BeZn4S5 (I-4m2)

This crystal was modelled from BeZn4Se5 (I-4m2; itself made from CdZn4Se5 by substitution) by replacing Se by S.

PBE: plane-wave DFT (Quantum ESPRESSO), gave the structure
PET-OMAD-S: machine-learned potential, relaxed for itself
LAK: meta-GGA DFT (VASP), at the PBE geometry
vdW-DF-cx: plane-wave DFT (VASP), at the PBE geometry

Computing times, on virtual CPUs of a shared server
Method | k-points | One run
PBE (Quantum ESPRESSO) | 7×7×7 | 2.6 min on 8 CPUs
vdW-DF-cx (VASP) | 7×7×7 | not given
LAK (VASP) | 7×7×7 | not given
PET-OMAD-S | n/a | under 1 s on 1 CPU
One run is the wall time to compute the 10-atom cell from scratch, at fixed geometry with those k-points, plus any analysis of its bands, orbitals and charges, which differs between methods.

The formation energy's elemental references include the S8 molecule.

The crystal is tetragonal (I-4m2). Its primitive cell in POSCAR format:
BeZn4S5
1.0
0 -3.7522 0
-3.7522 0 0
1.8761 -1.8761 -13.4245
Be Zn S
1 4 5
Direct
0.5 0.5 0
0.9062 0.0938 0.1876
0.302 0.698 0.3959
0.698 0.302 0.6041
0.0938 0.9062 0.8124
0.25 0.25 0.5
0.6459 0.8541 0.7082
0.0414 0.4586 0.9173
0.4586 0.0414 0.0827
0.8541 0.6459 0.2918

Be has 4 S at 2.18 Å; Zn has 4 S at 2.34 to 2.35 Å.

Property | Method and value
Band gap (eV) | PBE gives 2.41, LAK gives 3.48, vdW-DF-cx gives 2.35
Formation energy (eV/atom) | PBE gives −0.843, PET-OMAD-S gives −0.868
Volume per atom (Å³) | PBE gives 18.90, PET-OMAD-S gives 18.15
Bulk modulus (GPa) | PET-OMAD-S gives 79
Harmonic-mean electron mass (m_e) | vdW-DF-cx gives 0.205
Harmonic-mean hole mass (m_e) | vdW-DF-cx gives 0.40

In PBE the gap is direct; the valence edge is mainly S p; the conduction edge is mainly Zn s and S s.

At 0 K, PET-OMAD-S finds no imaginary vibration in a supercell of 40 atoms.